Relaxed structures: MnIr5

Films of MnIr5 with (010) faces were cut to different thicknesses. Each has the bulk's composition, and bare surfaces. The in-plane lattice was held at the bulk's, and all atoms relaxed.

The (010) surface of MnIr5 (Cmmm), 5.7 Å film, spin-polarized, relaxed in PBEsol:
6
Lattice="3.7946 0 0 0 3.7966 0 0 0 16.7398" pbc="T T F"
Ir 0 0 6.59
Ir 1.897 1.898 6.591
Ir 1.897 0 8.37
Mn 0 1.898 8.37
Ir 0 0 10.149
Ir 1.897 1.898 10.149

The (010) surface of MnIr5 (Cmmm), 11.4 Å film, spin-polarized, relaxed in PBEsol:
12
Lattice="3.7946 0 0 0 3.7966 0 0 0 22.4183" pbc="T T F"
Ir 0 0 6.591
Ir 1.897 1.898 6.591
Mn 0 1.898 8.31
Ir 1.897 0 8.374
Ir 0 0 10.245
Ir 1.897 1.898 10.231
Ir 1.897 0 12.187
Ir 0 1.898 12.173
Ir 1.897 1.898 14.045
Mn 0 0 14.109
Ir 1.897 0 15.827
Ir 0 1.898 15.828

The (010) surface of MnIr5 (Cmmm), 17.0 Å film, spin-polarized, relaxed in PBEsol:
18
Lattice="3.7946 0 0 0 3.7966 0 0 0 28.0968" pbc="T T F"
Ir 0 0 6.592
Ir 1.897 1.898 6.59
Mn 0 1.898 8.308
Ir 1.897 0 8.376
Ir 0 0 10.241
Ir 1.897 1.898 10.242
Ir 1.897 0 12.196
Ir 0 1.898 12.174
Mn 0 0 14.048
Ir 1.897 1.898 14.048
Ir 1.897 0 15.901
Ir 0 1.898 15.923
Ir 0 0 17.856
Ir 1.897 1.898 17.855
Ir 1.897 0 19.721
Mn 0 1.898 19.789
Ir 0 0 21.505
Ir 1.897 1.898 21.507

The (010) surface of MnIr5 (Cmmm), 22.7 Å film, spin-polarized, relaxed in PBEsol:
24
Lattice="3.7946 0 0 0 3.7966 0 0 0 33.7754" pbc="T T F"
Ir 0 0 6.591
Ir 1.897 1.898 6.59
Mn 0 1.898 8.309
Ir 1.897 0 8.375
Ir 0 0 10.242
Ir 1.897 1.898 10.242
Ir 1.897 0 12.195
Ir 0 1.898 12.174
Mn 0 0 14.051
Ir 1.897 1.898 14.05
Ir 1.897 0 15.914
Ir 0 1.898 15.917
Ir 0 0 17.858
Ir 1.897 1.898 17.861
Ir 1.897 0 19.725
Mn 0 1.898 19.725
Ir 0 0 21.601
Ir 1.897 1.898 21.58
Ir 1.897 0 23.534
Ir 0 1.898 23.533
Ir 1.897 1.898 25.4
Mn 0 0 25.467
Ir 1.897 0 27.185
Ir 0 1.898 27.184
